Relaxed structures: TiS2

Biaxial strain was applied to TiS2 in the (0001) plane. Positive strain is tensile. The atoms and the rest of the lattice relaxed, so that the only stress is the imposed one.

TiS2 (P63mc), relaxed in HSE06+D3(BJ) (our DFT code):
{"group": "P6_3mc", "cell": {"a": 3.356, "c": 11.228}, "sites": [["S", "2a", 0, 0, 0.1253], ["S", "2b", "1/3", "2/3", 0.3753], ["Ti", "2b", "1/3", "2/3", 0.9999]]}

TiS2 (P63mc), +0.8% biaxial strain in the (0001) plane, relaxed in r2SCAN+D3(BJ) (our DFT code):
{"group": "P6_3mc", "cell": {"a": 3.431, "c": 11.565}, "sites": [["S", "2a", 0, 0, 0.1208], ["S", "2b", "1/3", "2/3", 0.3798], ["Ti", "2b", "1/3", "2/3", 0]]}

TiS2 (P63mc), +0.8% biaxial strain in the (0001) plane, relaxed in rVV10 (our DFT code):
{"group": "P6_3mc", "cell": {"a": 3.468, "c": 11.606}, "sites": [["S", "2a", 0, 0, 0.122], ["S", "2b", "1/3", "2/3", 0.3786], ["Ti", "2b", "1/3", "2/3", 0.9999]]}

TiS2 (P63mc), +0.8% biaxial strain in the (0001) plane, relaxed in HSE06+D3(BJ) (our DFT code):
{"group": "P6_3mc", "cell": {"a": 3.383, "c": 11.194}, "sites": [["S", "2a", 0, 0, 0.1248], ["S", "2b", "1/3", "2/3", 0.3758], ["Ti", "2b", "1/3", "2/3", 0.9999]]}

TiS2 (P63mc), +0.8% biaxial strain in the (0001) plane, relaxed in LDA (CP2K):
{"group": "P6_3mc", "cell": {"a": 3.343, "c": 11.151}, "sites": [["S", "2a", 0, 0, 0.1265], ["S", "2b", "1/3", "2/3", 0.3742], ["Ti", "2b", "1/3", "2/3", 0.9998]]}

TiS2 (P63mc), +1.6% biaxial strain in the (0001) plane, relaxed in r2SCAN+D3(BJ) (our DFT code):
{"group": "P6_3mc", "cell": {"a": 3.458, "c": 11.52}, "sites": [["S", "2a", 0, 0, 0.1203], ["S", "2b", "1/3", "2/3", 0.3802], ["Ti", "2b", "1/3", "2/3", 0]]}

TiS2 (P63mc), +1.6% biaxial strain in the (0001) plane, relaxed in rVV10 (our DFT code):
{"group": "P6_3mc", "cell": {"a": 3.495, "c": 11.549}, "sites": [["S", "2a", 0, 0, 0.1216], ["S", "2b", "1/3", "2/3", 0.379], ["Ti", "2b", "1/3", "2/3", 0.9999]]}

TiS2 (P63mc), +1.6% biaxial strain in the (0001) plane, relaxed in HSE06+D3(BJ) (our DFT code):
{"group": "P6_3mc", "cell": {"a": 3.41, "c": 11.158}, "sites": [["S", "2a", 0, 0, 0.1243], ["S", "2b", "1/3", "2/3", 0.3763], ["Ti", "2b", "1/3", "2/3", 0.9999]]}

TiS2 (P63mc), +1.6% biaxial strain in the (0001) plane, relaxed in LDA (CP2K):
{"group": "P6_3mc", "cell": {"a": 3.369, "c": 11.1}, "sites": [["S", "2a", 0, 0, 0.1261], ["S", "2b", "1/3", "2/3", 0.3747], ["Ti", "2b", "1/3", "2/3", 0.9998]]}

TiS2 (P63mc), +2.4% biaxial strain in the (0001) plane, relaxed in r2SCAN+D3(BJ) (our DFT code):
{"group": "P6_3mc", "cell": {"a": 3.486, "c": 11.474}, "sites": [["S", "2a", 0, 0, 0.1198], ["S", "2b", "1/3", "2/3", 0.3807], ["Ti", "2b", "1/3", "2/3", 0]]}

TiS2 (P63mc), +2.4% biaxial strain in the (0001) plane, relaxed in rVV10 (our DFT code):
{"group": "P6_3mc", "cell": {"a": 3.523, "c": 11.493}, "sites": [["S", "2a", 0, 0, 0.1212], ["S", "2b", "1/3", "2/3", 0.3794], ["Ti", "2b", "1/3", "2/3", 0.9999]]}

TiS2 (P63mc), +2.4% biaxial strain in the (0001) plane, relaxed in HSE06+D3(BJ) (our DFT code):
{"group": "P6_3mc", "cell": {"a": 3.437, "c": 11.119}, "sites": [["S", "2a", 0, 0, 0.1237], ["S", "2b", "1/3", "2/3", 0.3769], ["Ti", "2b", "1/3", "2/3", 0.9999]]}

TiS2 (P63mc), +2.4% biaxial strain in the (0001) plane, relaxed in LDA (CP2K):
{"group": "P6_3mc", "cell": {"a": 3.396, "c": 11.048}, "sites": [["S", "2a", 0, 0, 0.1256], ["S", "2b", "1/3", "2/3", 0.3751], ["Ti", "2b", "1/3", "2/3", 0.9998]]}

TiS2 (P63mc), +2.4% biaxial strain in the (0001) plane, other dimensions held, relaxed in r2SCAN+D3(BJ) (our DFT code):
{"group": "P6_3mc", "cell": {"a": 3.486, "c": 11.609}, "sites": [["S", "2a", 0, 0, 0.1186], ["S", "2b", "1/3", "2/3", 0.3819], ["Ti", "2b", "1/3", "2/3", 0]]}

TiS2 (P63mc), +2.4% biaxial strain in the (0001) plane, other dimensions held, relaxed in rVV10 (our DFT code):
{"group": "P6_3mc", "cell": {"a": 3.523, "c": 11.663}, "sites": [["S", "2a", 0, 0, 0.1196], ["S", "2b", "1/3", "2/3", 0.3809], ["Ti", "2b", "1/3", "2/3", 0.9999]]}

TiS2 (P63mc), +2.4% biaxial strain in the (0001) plane, other dimensions held, relaxed in HSE06+D3(BJ) (our DFT code):
{"group": "P6_3mc", "cell": {"a": 3.437, "c": 11.227}, "sites": [["S", "2a", 0, 0, 0.1227], ["S", "2b", "1/3", "2/3", 0.3778], ["Ti", "2b", "1/3", "2/3", 0]]}

TiS2 (P63mc), +2.4% biaxial strain in the (0001) plane, other dimensions held, relaxed in LDA (CP2K):
{"group": "P6_3mc", "cell": {"a": 3.396, "c": 11.202}, "sites": [["S", "2a", 0, 0, 0.1241], ["S", "2b", "1/3", "2/3", 0.3766], ["Ti", "2b", "1/3", "2/3", 0.9998]]}
